Relaxed structures: BiIn2SbTe6

One point defect at a time was put into BiIn2SbTe6: Te-on-In antisite (site 2 of 2); Cu interstitial. The perfect cell has 30 atoms. Its lattice was held, and the atoms relaxed.

BiIn2SbTe6 (Cm), relaxed in r2SCAN+D3(BJ):
{"group": "Cm", "cell": {"a": 7.448, "b": 4.296, "c": 20.552, "beta": 97.04}, "sites": [["Bi", "2a", 0.3007, 0.5, 0.4045], ["In", "2a", 0.1992, 0.5, 0.0953], ["In", "2a", 0.1998, 0, 0.6014], ["Sb", "2a", 0.3017, 0, 0.9046], ["Te", "2a", 0.002, 0, 0.0018], ["Te", "2a", 0.0021, 0.5, 0.5083], ["Te", "2a", 0.1051, 0, 0.319], ["Te", "2a", 0.1079, 0.5, 0.823], ["Te", "2a", 0.3905, 0, 0.1678], ["Te", "2a", 0.3912, 0.5, 0.6743]]}

A neutral Te-on-In antisite (site 2 of 2) in BiIn2SbTe6 (Cm), 30-atom cell, relaxed in r2SCAN+D3(BJ):
30
Lattice="0.0027 -7.4431 -0.0034 -6.4472 -3.7192 0.0034 2.1639 -1.2493 -20.4" pbc="T T T"
Te -2.133 -8.676 -20.378
Te -4.265 -4.979 -20.392
Te 0.003 -4.977 -20.378
In -4.282 -7.447 -18.451
In -0.005 -7.439 -18.457
In -2.136 -3.73 -18.451
Te -4.287 -9.935 -16.98
Te -2.149 -6.201 -16.954
Te 0.016 -2.482 -16.98
Te -2.133 -8.689 -13.938
Te -4.295 -4.962 -13.909
Te 0.014 -4.971 -13.938
Bi -4.287 -7.458 -12.179
Bi 0.005 -7.444 -12.167
Bi -2.129 -3.72 -12.179
Te -4.284 -9.895 -10.046
Te -2.104 -6.227 -10.031
Te -0.017 -2.504 -10.046
In -2.138 -8.687 -8.184
In 0.009 -4.967 -8.184
Te -4.29 -4.965 -8.066
Te 0.017 -7.451 -6.521
Te -4.292 -7.441 -6.519
Te -2.146 -3.724 -6.519
Te -4.3 -9.897 -3.626
Te -2.118 -6.219 -3.641
Te -0.024 -2.49 -3.626
Sb -2.144 -8.681 -1.952
Sb -4.296 -4.961 -1.951
Sb 0.001 -4.965 -1.952

A neutral Te-on-In antisite (site 2 of 2) in BiIn2SbTe6 (Cm), 30-atom cell, relaxed in rVV10:
30
Lattice="0.0043 -7.6416 -0.0098 -6.6199 -3.8171 0.0098 2.2528 -1.3006 -20.0758" pbc="T T T"
Te -2.147 -8.92 -20.07
Te 0.036 -5.139 -20.07
In -4.365 -7.657 -18.087
In 0.012 -7.646 -18.089
In -2.167 -3.849 -18.087
Te -4.369 -10.217 -16.589
Te 0.048 -2.566 -16.589
Te -2.185 -6.378 -16.548
Te -2.182 -8.928 -13.821
Te -4.396 -5.101 -13.796
Te 0.026 -5.105 -13.821
Bi -4.393 -7.657 -12.03
Bi 0.023 -7.652 -12.04
Bi -2.181 -3.826 -12.03
Te -4.382 -10.169 -9.907
Te -2.142 -6.403 -9.884
Te 0.001 -2.579 -9.907
In -2.187 -8.93 -7.986
In 0.024 -5.1 -7.986
Te -4.386 -5.107 -7.878
Te -4.388 -7.655 -6.281
Te 0.026 -7.654 -6.311
Te -2.18 -3.831 -6.281
Te -4.405 -10.153 -3.699
Te -2.163 -6.39 -3.712
Te -0.025 -2.567 -3.699
Sb -2.2 -8.911 -1.997
Sb -4.408 -5.094 -1.964
Sb 0.002 -5.098 -1.997
Te -6.575 -3.843 -0.009

A neutral Cu interstitial in BiIn2SbTe6 (Cm), 30-atom cell, relaxed in r2SCAN+D3(BJ):
31
Lattice="0.0027 -7.4431 -0.0034 -6.4472 -3.7192 0.0034 2.1639 -1.2493 -20.4" pbc="T T T"
Te -2.19 -8.656 -20.323
Te 2.118 -8.663 -20.305
Te -0.034 -4.941 -20.301
In -4.387 -7.386 -18.33
In -0.061 -7.387 -18.34
In -2.226 -3.689 -18.339
Te -4.361 -9.875 -16.876
Te -2.219 -6.164 -16.876
Te -0.081 -2.431 -16.88
Te -2.203 -8.651 -13.923
Te -4.363 -4.915 -13.928
Te -0.071 -4.931 -13.932
Bi -4.359 -7.407 -12.242
Bi -0.056 -7.409 -12.161
Bi -2.208 -3.69 -12.158
Te -4.353 -9.887 -10.085
Te -2.208 -6.17 -10.086
Te -0.062 -2.447 -10.085
In -2.081 -8.724 -8.189
In -0.177 -5.003 -8.2
In -4.353 -4.788 -8.199
Te -4.354 -7.41 -6.93
Te -0.048 -7.412 -6.61
Te -2.204 -3.697 -6.605
Cu -4.369 -7.399 -4.456
Te -4.346 -9.834 -3.538
Te -2.249 -6.202 -3.538
Te -0.013 -2.472 -3.528
Sb -2.243 -8.626 -1.79
Sb -4.369 -4.936 -1.788
Sb -0.054 -4.91 -1.792

A neutral Cu interstitial in BiIn2SbTe6 (Cm), 30-atom cell, relaxed in rVV10:
31
Lattice="0.0043 -7.6416 -0.0098 -6.6199 -3.8171 0.0098 2.2528 -1.3006 -20.0758" pbc="T T T"
Te -2.199 -8.914 -19.991
Te 2.236 -8.922 -19.984
Te 0.02 -5.11 -19.975
In -0.054 -7.592 -17.968
In -2.278 -3.795 -17.956
In -4.487 -7.595 -17.946
Te -4.461 -10.156 -16.47
Te -2.256 -6.338 -16.47
Te -0.067 -2.508 -16.482
Te -2.253 -8.885 -13.821
Te -4.469 -5.051 -13.816
Te -0.063 -5.066 -13.826
Bi -4.461 -7.61 -12.121
Bi -0.044 -7.613 -12.03
Bi -2.255 -3.792 -12.02
Te -4.453 -10.17 -9.969
Te -2.24 -6.338 -9.969
Te -0.052 -2.517 -9.967
In -2.068 -8.991 -8.015
In -0.201 -5.17 -8.025
In -4.448 -4.878 -8.014
Te -4.444 -7.619 -6.862
Te -0.021 -7.619 -6.372
Te -2.236 -3.809 -6.362
Cu -4.493 -7.59 -4.363
Te -4.44 -10.124 -3.581
Te -2.272 -6.37 -3.582
Te -0.03 -2.528 -3.572
Sb -2.308 -8.853 -1.797
Sb -4.496 -5.059 -1.795
Sb -0.068 -5.038 -1.804
